Relaxed structures: SiC

Shear strain was applied to SiC between [0001] and [1-100]. The strain is the decrease of the right angle between them, in hundredths of a radian. Only the atoms relaxed in the strained cells.

SiC (R3m), +2.25% shear strain between [0001] and [1-100], relaxed in PBEsol (VASP):
{"group": "Cm", "cell": {"a": 5.336, "b": 3.081, "c": 17.682, "beta": 94.48}, "sites": [["C", "2a", 0.0361, 0, 0.1071], ["C", "2a", 0.1086, 0.5, 0.8217], ["C", "2a", 0.2268, 0, 0.6784], ["C", "2a", 0.2498, 0.5, 0.2498], ["C", "2a", 0.3225, 0, 0.9643], ["C", "2a", 0.3458, 0.5, 0.5357], ["C", "2a", 0.4646, 0, 0.3931], ["Si", "2a", 0.0711, 0.5, 0.7143], ["Si", "2a", 0.1899, 0, 0.5713], ["Si", "2a", 0.2134, 0.5, 0.1427], ["Si", "2a", 0.2858, 0, 0.8572], ["Si", "2a", 0.3086, 0.5, 0.4286], ["Si", "2a", 0.4273, 0, 0.2857], ["Si", "2a", 0.4998, 0.5, 0]]}

SiC (R3m), +4.5% shear strain between [0001] and [1-100], relaxed in PBEsol (VASP):
{"group": "Cm", "cell": {"a": 5.337, "b": 3.081, "c": 17.646, "beta": 93.2}, "sites": [["C", "2a", 0.0364, 0, 0.1071], ["C", "2a", 0.1108, 0.5, 0.8217], ["C", "2a", 0.2279, 0, 0.6784], ["C", "2a", 0.2491, 0.5, 0.2498], ["C", "2a", 0.3238, 0, 0.9643], ["C", "2a", 0.3462, 0.5, 0.5357], ["C", "2a", 0.464, 0, 0.3931], ["Si", "2a", 0.0713, 0.5, 0.7143], ["Si", "2a", 0.1894, 0, 0.5713], ["Si", "2a", 0.2125, 0.5, 0.1427], ["Si", "2a", 0.2865, 0, 0.8572], ["Si", "2a", 0.3069, 0.5, 0.4286], ["Si", "2a", 0.4254, 0, 0.2857], ["Si", "2a", 0.4998, 0.5, 0]]}

SiC (R3m), +6.75% shear strain between [0001] and [1-100], relaxed in PBEsol (VASP):
{"group": "Cm", "cell": {"a": 5.339, "b": 3.081, "c": 17.611, "beta": 91.92}, "sites": [["C", "2a", 0.0366, 0, 0.1071], ["C", "2a", 0.114, 0.5, 0.8217], ["C", "2a", 0.2296, 0, 0.6784], ["C", "2a", 0.2478, 0.5, 0.2498], ["C", "2a", 0.3255, 0, 0.9643], ["C", "2a", 0.3464, 0.5, 0.5357], ["C", "2a", 0.4623, 0, 0.3931], ["Si", "2a", 0.0002, 0, 0], ["Si", "2a", 0.0723, 0.5, 0.7144], ["Si", "2a", 0.1888, 0, 0.5714], ["Si", "2a", 0.2113, 0.5, 0.1427], ["Si", "2a", 0.2882, 0, 0.8572], ["Si", "2a", 0.3043, 0.5, 0.4286], ["Si", "2a", 0.4226, 0, 0.2857]]}
